Computed properties of Mg2WO5 (Cmcm)

The starting structure is a calculated one from the Alexandria database (agm005888714).

Structure relaxed by r2SCAN in the program VASP. Also run on that structure: the hybrid HSE06 (VASP). Relaxed separately: PBEsol (GPAW) and the machine-learned potential PET-OMat-S.

Computing times, on virtual CPUs of a shared Intel Xeon server
Method | k-points | One run
r2SCAN (VASP) | 7×7×3 | not given
PBEsol (GPAW) | 7×7×3 | 3.7 min on 8 CPUs
SCAN (GPAW) | 7×7×3 | 16 min on 8 CPUs
mTASK (VASP) | 7×7×3 | not given
HSE06 (VASP) | 4×4×2 | not given
RS-DDH (VASP) | 4×4×2 | not given
HSE06+BSE (VASP) | 7×7×3 | not given
PET-OMat-S | n/a | under 1 s on 1 CPU
One run is the wall time to compute the 16-atom cell from scratch, at fixed geometry with those k-points, plus any analysis of its bands, orbitals and charges, which differs between methods. One run of RS-DDH (VASP) leaves out the run for its permittivity. The time of a method with +BSE in its name includes its semilocal bands and screening, but not the run whose gap it borrows.

Spin-orbit coupling is left out of the properties listed below, though the crystal holds W. Optical values are for the mean permittivity over polarisations, from direct transitions, broadened by 0.1 eV or more, and lack excitons, local fields and phonons. They have a k-mesh of their own (12×12×6), which can leave them a few per cent off. For HSE06 they come from the transitions of r2SCAN, all moved by the difference between the direct gaps, which can jump by a few tenths of an eV where that gap changes its k-point or its bands. The onset of absorption is not the band gap. In tests on known crystals, it was typically 23% too low in PBEsol and 8% too low in r2SCAN, but 9% too high with the hybrid HSE06. In tests on transparent crystals, the index at 589 nm was typically 11% too high in PBEsol and 6% too high in r2SCAN, and 3 or 4% off with the hybrid HSE06. In tests on known crystals, the index and extinction at 193 nm were typically 0.1 off, and at times 0.6. A method whose gap is too narrow can find absorption in a crystal that is really transparent at that wavelength.

The crystal is orthorhombic, Cmcm (No. 63), with a = 3.813 Å, b = 10.040 Å, c = 10.002 Å. Its sites are O 4c (0, 0.7185, 1/4), 8f (0, 0.0446, 0.1239), 8f (0, 0.3003, 0.0937); Mg 8f (0, 0.1425, 0.5576); W 4c (0, 0.1788, 1/4). Mg has 6 O at 1.99 to 2.38 Å; W has 6 O at 1.85 to 1.98 Å.

Band gap (eV): r2SCAN gives 2.79, HSE06 gives 3.83, PBEsol gives 2.44
Formation energy (eV/atom): r2SCAN gives −2.695, PBEsol gives −2.491
Volume per atom (Å³): r2SCAN gives 11.97, PBEsol gives 12.05, PET-OMat-S gives 12.59
Onset of strong absorption (10 per μm), in eV: r2SCAN gives 3.91, HSE06 gives 4.92, PBEsol gives 3.57
Reflectance at 589 nm (%): r2SCAN gives 13.8, HSE06 gives 11.5, PBEsol gives 14.4
Refractive index at 589 nm: r2SCAN gives 2.18, HSE06 gives 2.03, PBEsol gives 2.23
Extinction coefficient at 193 nm: r2SCAN gives 0.79, HSE06 gives 1.49, PBEsol gives 0.75
Bulk modulus (GPa): PET-OMat-S gives 122
Harmonic-mean electron mass (m_e): r2SCAN gives 1.331

In r2SCAN the gap is indirect; the valence edge is mainly O p; the conduction edge is mainly W d and O p. Excitons were added by the Bethe-Salpeter equation (HSE06+BSE, in VASP), on r2SCAN bands moved rigidly to the gap of HSE06. In tests, such excitons' binding energies lay 10 to 90% above those of published calculations. The ions are held still. In a polar crystal their screening weakens the real binding, at times severalfold if it is well under 1 eV. The equation's k-mesh and limited bands can put its refractive index 5% off, or 10% near the absorption edge. HSE06's gap is often 1 to 3 eV too narrow in a wide-gap crystal, and about 1 eV in a thin film, which puts the excitons too low by as much, and an index up to 15% too high. In HSE06+BSE, the lowest direct exciton's binding energy is 1.48 eV, the lowest bright exciton's energy is 3.33 eV and the mean refractive index at 589 nm is 2.11. The binding energy counts from the smallest direct gap, and that exciton is dark or weak.

At 0 K, PET-OMat-S finds no imaginary vibration in a supercell of 64 atoms.